Relaxed structures: Rh

In pure Rh, one Rh atom in 27 was replaced by Ni or Ir. All runs used one cell of 27 atoms, in which the atoms and the lattice relaxed.

Ir substituting for Rh in Rh (Fm-3m), 1 in 27, relaxed in r2SCAN (VASP):
{"group": "Fm-3m", "cell": {"a": 11.418}, "sites": [["Ir", "4a", 0, 0, 0], ["Rh", "24e", 0, 0, 0.3338], ["Rh", "32f", 0.1667, 0.1667, 0.3333], ["Rh", "48h", 0, 0.1663, 0.1663]]}

Ir substituting for Rh in Rh (Fm-3m), 1 in 27, relaxed in PBEsol (VASP):
{"group": "Fm-3m", "cell": {"a": 11.343}, "sites": [["Ir", "4a", 0, 0, 0], ["Rh", "24e", 0, 0, 0.3337], ["Rh", "32f", 0.1667, 0.1667, 0.3333], ["Rh", "48h", 0, 0.1664, 0.1664]]}
